Relaxed structures: V2WMoTe8

Biaxial strain was applied to V2WMoTe8 in the (0001) plane. Positive strain is tensile. The atoms and the rest of the lattice relaxed, so that the only stress is the imposed one.

V2WMoTe8 (P3m1), -1% biaxial strain in the (0001) plane, spin-polarized, relaxed in rev-vdW-DF2 (VASP):
{"group": "P3m1", "cell": {"a": 3.523, "c": 27.817}, "sites": [["Mo", "1b", "1/3", "2/3", 0.1229], ["Te", "1b", "1/3", "2/3", 0.3108], ["Te", "1b", "1/3", "2/3", 0.4423], ["Te", "1b", "1/3", "2/3", 0.8105], ["Te", "1b", "1/3", "2/3", 0.9371], ["Te", "1c", "2/3", "1/3", 0.0575], ["Te", "1c", "2/3", "1/3", 0.1883], ["Te", "1c", "2/3", "1/3", 0.5634], ["Te", "1c", "2/3", "1/3", 0.69], ["V", "1b", "1/3", "2/3", 0.6268], ["V", "1c", "2/3", "1/3", 0.8737], ["W", "1c", "2/3", "1/3", 0.3766]]}

V2WMoTe8 (P3m1), -0.5% biaxial strain in the (0001) plane, spin-polarized, relaxed in rev-vdW-DF2 (VASP):
{"group": "P3m1", "cell": {"a": 3.541, "c": 27.714}, "sites": [["Mo", "1b", "1/3", "2/3", 0.1228], ["Te", "1b", "1/3", "2/3", 0.3109], ["Te", "1b", "1/3", "2/3", 0.4423], ["Te", "1b", "1/3", "2/3", 0.8104], ["Te", "1b", "1/3", "2/3", 0.937], ["Te", "1c", "2/3", "1/3", 0.0574], ["Te", "1c", "2/3", "1/3", 0.1882], ["Te", "1c", "2/3", "1/3", 0.5635], ["Te", "1c", "2/3", "1/3", 0.6901], ["V", "1b", "1/3", "2/3", 0.6269], ["V", "1c", "2/3", "1/3", 0.8737], ["W", "1c", "2/3", "1/3", 0.3767]]}

V2WMoTe8 (P3m1), +0.5% biaxial strain in the (0001) plane, spin-polarized, relaxed in rev-vdW-DF2 (VASP):
{"group": "P3m1", "cell": {"a": 3.576, "c": 27.51}, "sites": [["Mo", "1b", "1/3", "2/3", 0.1225], ["Te", "1b", "1/3", "2/3", 0.3111], ["Te", "1b", "1/3", "2/3", 0.4425], ["Te", "1b", "1/3", "2/3", 0.8104], ["Te", "1b", "1/3", "2/3", 0.9369], ["Te", "1c", "2/3", "1/3", 0.0572], ["Te", "1c", "2/3", "1/3", 0.188], ["Te", "1c", "2/3", "1/3", 0.5637], ["Te", "1c", "2/3", "1/3", 0.6903], ["V", "1b", "1/3", "2/3", 0.627], ["V", "1c", "2/3", "1/3", 0.8736], ["W", "1c", "2/3", "1/3", 0.3769]]}

V2WMoTe8 (P3m1), +1% biaxial strain in the (0001) plane, spin-polarized, relaxed in rev-vdW-DF2 (VASP):
{"group": "P3m1", "cell": {"a": 3.594, "c": 27.395}, "sites": [["Mo", "1b", "1/3", "2/3", 0.1223], ["Te", "1b", "1/3", "2/3", 0.3112], ["Te", "1b", "1/3", "2/3", 0.4425], ["Te", "1b", "1/3", "2/3", 0.8104], ["Te", "1b", "1/3", "2/3", 0.9369], ["Te", "1c", "2/3", "1/3", 0.0569], ["Te", "1c", "2/3", "1/3", 0.1879], ["Te", "1c", "2/3", "1/3", 0.5638], ["Te", "1c", "2/3", "1/3", 0.6904], ["V", "1b", "1/3", "2/3", 0.6271], ["V", "1c", "2/3", "1/3", 0.8736], ["W", "1c", "2/3", "1/3", 0.3769]]}

V2WMoTe8 (P3m1), +1% biaxial strain in the (0001) plane, other dimensions held, spin-polarized, relaxed in rev-vdW-DF2 (VASP):
{"group": "P3m1", "cell": {"a": 3.594, "c": 27.614}, "sites": [["Mo", "1b", "1/3", "2/3", 0.1224], ["Te", "1b", "1/3", "2/3", 0.3116], ["Te", "1b", "1/3", "2/3", 0.442], ["Te", "1b", "1/3", "2/3", 0.8107], ["Te", "1b", "1/3", "2/3", 0.9365], ["Te", "1c", "2/3", "1/3", 0.0575], ["Te", "1c", "2/3", "1/3", 0.1875], ["Te", "1c", "2/3", "1/3", 0.5641], ["Te", "1c", "2/3", "1/3", 0.69], ["V", "1b", "1/3", "2/3", 0.6271], ["V", "1c", "2/3", "1/3", 0.8736], ["W", "1c", "2/3", "1/3", 0.3769]]}
